Relaxed structures: In2B4As3Sb3

In In2B4As3Sb3, every Sb atom was replaced by N or Bi. Each began in the structure of In2B4As3Sb3, and the atoms and the lattice relaxed within its symmetry.

In2B4As3Sb3 (P3m1), relaxed in mBEEF (VASP):
{"group": "P3m1", "cell": {"a": 3.83, "c": 19.29}, "sites": [["As", "1a", 0, 0, 0.9879], ["As", "1b", "1/3", "2/3", 0.6529], ["As", "1c", "2/3", "1/3", 0.7923], ["B", "1a", 0, 0, 0.3899], ["B", "1b", "1/3", "2/3", 0.5458], ["B", "1c", "2/3", "1/3", 0.2342], ["B", "1c", "2/3", "1/3", 0.686], ["In", "1a", 0, 0, 0.8538], ["In", "1b", "1/3", "2/3", 0.0504], ["Sb", "1a", 0, 0, 0.508], ["Sb", "1b", "1/3", "2/3", 0.1964], ["Sb", "1c", "2/3", "1/3", 0.3524]]}

In2B4As3N3 (P3m1), unstable to distortion according to a learned potential, relaxed in PBEsol (our DFT code):
{"group": "P3m1", "cell": {"a": 2.818, "c": 21.067}, "sites": [["As", "1a", 0, 0, 0.0138], ["As", "1b", "1/3", "2/3", 0.5832], ["As", "1c", "2/3", "1/3", 0.7275], ["B", "1a", 0, 0, 0.3861], ["B", "1b", "1/3", "2/3", 0.4831], ["B", "1c", "2/3", "1/3", 0.2881], ["B", "1c", "2/3", "1/3", 0.6321], ["In", "1a", 0, 0, 0.8841], ["In", "1b", "1/3", "2/3", 0.1595], ["N", "1a", 0, 0, 0.4613], ["N", "1b", "1/3", "2/3", 0.2673], ["N", "1c", "2/3", "1/3", 0.3637]]}

In2B4As3N3 (P3m1), unstable to distortion according to a learned potential, relaxed in r2SCAN+SOC (our DFT code):
{"group": "P3m1", "cell": {"a": 2.839, "c": 21.418}, "sites": [["As", "1a", 0, 0, 0.0121], ["As", "1b", "1/3", "2/3", 0.5814], ["As", "1c", "2/3", "1/3", 0.721], ["B", "1a", 0, 0, 0.3878], ["B", "1b", "1/3", "2/3", 0.4834], ["B", "1c", "2/3", "1/3", 0.2914], ["B", "1c", "2/3", "1/3", 0.627], ["In", "1a", 0, 0, 0.8845], ["In", "1b", "1/3", "2/3", 0.1647], ["N", "1a", 0, 0, 0.4613], ["N", "1b", "1/3", "2/3", 0.2702], ["N", "1c", "2/3", "1/3", 0.3652]]}

In2B4As3N3 (P3m1), unstable to distortion according to a learned potential, relaxed in mBEEF (VASP):
{"group": "P3m1", "cell": {"a": 2.825, "c": 21.787}, "sites": [["As", "1a", 0, 0, 0.0139], ["As", "1b", "1/3", "2/3", 0.5781], ["As", "1c", "2/3", "1/3", 0.7154], ["B", "1a", 0, 0, 0.3879], ["B", "1b", "1/3", "2/3", 0.4819], ["B", "1c", "2/3", "1/3", 0.2931], ["B", "1c", "2/3", "1/3", 0.6235], ["In", "1a", 0, 0, 0.8895], ["In", "1b", "1/3", "2/3", 0.1683], ["N", "1a", 0, 0, 0.4603], ["N", "1b", "1/3", "2/3", 0.2724], ["N", "1c", "2/3", "1/3", 0.3659]]}

In2B4As3N3 (P3m1), unstable to distortion according to a learned potential, relaxed in HSE06 (our DFT code):
{"group": "P3m1", "cell": {"a": 2.829, "c": 21.353}, "sites": [["As", "1a", 0, 0, 0.0126], ["As", "1b", "1/3", "2/3", 0.5813], ["As", "1c", "2/3", "1/3", 0.7208], ["B", "1a", 0, 0, 0.3877], ["B", "1b", "1/3", "2/3", 0.4831], ["B", "1c", "2/3", "1/3", 0.2915], ["B", "1c", "2/3", "1/3", 0.6268], ["In", "1a", 0, 0, 0.8841], ["In", "1b", "1/3", "2/3", 0.165], ["N", "1a", 0, 0, 0.4613], ["N", "1b", "1/3", "2/3", 0.2704], ["N", "1c", "2/3", "1/3", 0.3654]]}

In2B4As3N3 (P3m1), unstable to distortion according to a learned potential, relaxed in LDA (CP2K):
{"group": "P3m1", "cell": {"a": 2.804, "c": 20.927}, "sites": [["As", "1a", 0, 0, 0.0135], ["As", "1b", "1/3", "2/3", 0.5835], ["As", "1c", "2/3", "1/3", 0.7265], ["B", "1a", 0, 0, 0.3866], ["B", "1b", "1/3", "2/3", 0.4837], ["B", "1c", "2/3", "1/3", 0.2885], ["B", "1c", "2/3", "1/3", 0.631], ["In", "1a", 0, 0, 0.8836], ["In", "1b", "1/3", "2/3", 0.1597], ["N", "1a", 0, 0, 0.4618], ["N", "1b", "1/3", "2/3", 0.2676], ["N", "1c", "2/3", "1/3", 0.3641]]}

In2B4As3Bi3 (P3m1), relaxed in PBEsol (our DFT code):
{"group": "P3m1", "cell": {"a": 3.913, "c": 19.582}, "sites": [["As", "1a", 0, 0, 0.9841], ["As", "1b", "1/3", "2/3", 0.657], ["As", "1c", "2/3", "1/3", 0.7935], ["B", "1a", 0, 0, 0.3916], ["B", "1b", "1/3", "2/3", 0.5522], ["B", "1c", "2/3", "1/3", 0.2314], ["B", "1c", "2/3", "1/3", 0.6889], ["Bi", "1a", 0, 0, 0.5123], ["Bi", "1b", "1/3", "2/3", 0.1915], ["Bi", "1c", "2/3", "1/3", 0.3524], ["In", "1a", 0, 0, 0.852], ["In", "1b", "1/3", "2/3", 0.0432]]}

In2B4As3Bi3 (P3m1), relaxed in LDA (VASP):
{"group": "P3m1", "cell": {"a": 3.897, "c": 19.471}, "sites": [["As", "1a", 0, 0, 0.984], ["As", "1b", "1/3", "2/3", 0.6577], ["As", "1c", "2/3", "1/3", 0.7942], ["B", "1a", 0, 0, 0.3915], ["B", "1b", "1/3", "2/3", 0.5528], ["B", "1c", "2/3", "1/3", 0.2306], ["B", "1c", "2/3", "1/3", 0.6895], ["Bi", "1a", 0, 0, 0.5127], ["Bi", "1b", "1/3", "2/3", 0.1904], ["Bi", "1c", "2/3", "1/3", 0.352], ["In", "1a", 0, 0, 0.8521], ["In", "1b", "1/3", "2/3", 0.0425]]}

In2B4As3Bi3 (P3m1), relaxed in r2SCAN+SOC (our DFT code):
{"group": "P3m1", "cell": {"a": 3.942, "c": 19.65}, "sites": [["As", "1a", 0, 0, 0.984], ["As", "1b", "1/3", "2/3", 0.6571], ["As", "1c", "2/3", "1/3", 0.7943], ["B", "1a", 0, 0, 0.3917], ["B", "1b", "1/3", "2/3", 0.5527], ["B", "1c", "2/3", "1/3", 0.231], ["B", "1c", "2/3", "1/3", 0.6899], ["Bi", "1a", 0, 0, 0.5125], ["Bi", "1b", "1/3", "2/3", 0.1907], ["Bi", "1c", "2/3", "1/3", 0.3522], ["In", "1a", 0, 0, 0.8518], ["In", "1b", "1/3", "2/3", 0.0421]]}

In2B4As3Bi3 (P3m1), relaxed in mBEEF (VASP):
{"group": "P3m1", "cell": {"a": 3.93, "c": 19.59}, "sites": [["As", "1a", 0, 0, 0.9845], ["As", "1b", "1/3", "2/3", 0.6571], ["As", "1c", "2/3", "1/3", 0.7944], ["B", "1a", 0, 0, 0.3916], ["B", "1b", "1/3", "2/3", 0.5524], ["B", "1c", "2/3", "1/3", 0.2308], ["B", "1c", "2/3", "1/3", 0.6898], ["Bi", "1a", 0, 0, 0.5124], ["Bi", "1b", "1/3", "2/3", 0.1905], ["Bi", "1c", "2/3", "1/3", 0.3521], ["In", "1a", 0, 0, 0.852], ["In", "1b", "1/3", "2/3", 0.0423]]}

In2B4As3Bi3 (P3m1), relaxed in HSE06 (our DFT code):
{"group": "P3m1", "cell": {"a": 3.921, "c": 19.589}, "sites": [["As", "1a", 0, 0, 0.9844], ["As", "1b", "1/3", "2/3", 0.6567], ["As", "1c", "2/3", "1/3", 0.7939], ["B", "1a", 0, 0, 0.3915], ["B", "1b", "1/3", "2/3", 0.5518], ["B", "1c", "2/3", "1/3", 0.2315], ["B", "1c", "2/3", "1/3", 0.6891], ["Bi", "1a", 0, 0, 0.5121], ["Bi", "1b", "1/3", "2/3", 0.1916], ["Bi", "1c", "2/3", "1/3", 0.3524], ["In", "1a", 0, 0, 0.8519], ["In", "1b", "1/3", "2/3", 0.0431]]}

In2B4As3Bi3 (P3m1), held on the lattice of In2B4As3Sb3, relaxed in r2SCAN (our DFT code):
{"group": "P3m1", "cell": {"a": 3.837, "c": 19.337}, "sites": [["As", "1a", 0, 0, 0.984], ["As", "1b", "1/3", "2/3", 0.6569], ["As", "1c", "2/3", "1/3", 0.7934], ["B", "1a", 0, 0, 0.3915], ["B", "1b", "1/3", "2/3", 0.552], ["B", "1c", "2/3", "1/3", 0.2313], ["B", "1c", "2/3", "1/3", 0.6886], ["Bi", "1a", 0, 0, 0.512], ["Bi", "1b", "1/3", "2/3", 0.191], ["Bi", "1c", "2/3", "1/3", 0.3521], ["In", "1a", 0, 0, 0.8529], ["In", "1b", "1/3", "2/3", 0.0443]]}

In2B4As3Bi3 (P3m1), held on the lattice of In2B4As3Sb3, relaxed in PBEsol (our DFT code):
{"group": "P3m1", "cell": {"a": 3.805, "c": 19.291}, "sites": [["As", "1a", 0, 0, 0.984], ["As", "1b", "1/3", "2/3", 0.6567], ["As", "1c", "2/3", "1/3", 0.7922], ["B", "1a", 0, 0, 0.3917], ["B", "1b", "1/3", "2/3", 0.5517], ["B", "1c", "2/3", "1/3", 0.2319], ["B", "1c", "2/3", "1/3", 0.6873], ["Bi", "1a", 0, 0, 0.5118], ["Bi", "1b", "1/3", "2/3", 0.1917], ["Bi", "1c", "2/3", "1/3", 0.3523], ["In", "1a", 0, 0, 0.8532], ["In", "1b", "1/3", "2/3", 0.0455]]}

In2B4As3Bi3 (P3m1), held on the lattice of In2B4As3Sb3, relaxed in r2SCAN+SOC (our DFT code):
{"group": "P3m1", "cell": {"a": 3.836, "c": 19.336}, "sites": [["As", "1a", 0, 0, 0.9841], ["As", "1b", "1/3", "2/3", 0.6568], ["As", "1c", "2/3", "1/3", 0.7934], ["B", "1a", 0, 0, 0.3915], ["B", "1b", "1/3", "2/3", 0.552], ["B", "1c", "2/3", "1/3", 0.2314], ["B", "1c", "2/3", "1/3", 0.6885], ["Bi", "1a", 0, 0, 0.5119], ["Bi", "1b", "1/3", "2/3", 0.191], ["Bi", "1c", "2/3", "1/3", 0.3521], ["In", "1a", 0, 0, 0.853], ["In", "1b", "1/3", "2/3", 0.0444]]}

In2B4As3Bi3 (P3m1), held on the lattice of In2B4As3Sb3, relaxed in mBEEF (VASP):
{"group": "P3m1", "cell": {"a": 3.829, "c": 19.292}, "sites": [["As", "1a", 0, 0, 0.9845], ["As", "1b", "1/3", "2/3", 0.6569], ["As", "1c", "2/3", "1/3", 0.7935], ["B", "1a", 0, 0, 0.3913], ["B", "1b", "1/3", "2/3", 0.5518], ["B", "1c", "2/3", "1/3", 0.2312], ["B", "1c", "2/3", "1/3", 0.6884], ["Bi", "1a", 0, 0, 0.5119], ["Bi", "1b", "1/3", "2/3", 0.1909], ["Bi", "1c", "2/3", "1/3", 0.3519], ["In", "1a", 0, 0, 0.8529], ["In", "1b", "1/3", "2/3", 0.0448]]}

In2B4As3Bi3 (P3m1), held on the lattice of In2B4As3Sb3, relaxed in HSE06 (our DFT code):
{"group": "P3m1", "cell": {"a": 3.821, "c": 19.288}, "sites": [["As", "1a", 0, 0, 0.9844], ["As", "1b", "1/3", "2/3", 0.6565], ["As", "1c", "2/3", "1/3", 0.793], ["B", "1a", 0, 0, 0.3914], ["B", "1b", "1/3", "2/3", 0.5512], ["B", "1c", "2/3", "1/3", 0.2318], ["B", "1c", "2/3", "1/3", 0.6878], ["Bi", "1a", 0, 0, 0.5116], ["Bi", "1b", "1/3", "2/3", 0.1918], ["Bi", "1c", "2/3", "1/3", 0.3523], ["In", "1a", 0, 0, 0.853], ["In", "1b", "1/3", "2/3", 0.0452]]}

In2B4As3Bi3 (P3m1), held on the lattice of In2B4As3Sb3, relaxed in LDA (CP2K):
{"group": "P3m1", "cell": {"a": 3.783, "c": 19.153}, "sites": [["As", "1a", 0, 0, 0.9845], ["As", "1b", "1/3", "2/3", 0.6564], ["As", "1c", "2/3", "1/3", 0.7922], ["B", "1a", 0, 0, 0.3915], ["B", "1b", "1/3", "2/3", 0.5511], ["B", "1c", "2/3", "1/3", 0.232], ["B", "1c", "2/3", "1/3", 0.6871], ["Bi", "1a", 0, 0, 0.5116], ["Bi", "1b", "1/3", "2/3", 0.1921], ["Bi", "1c", "2/3", "1/3", 0.3522], ["In", "1a", 0, 0, 0.8532], ["In", "1b", "1/3", "2/3", 0.0462]]}
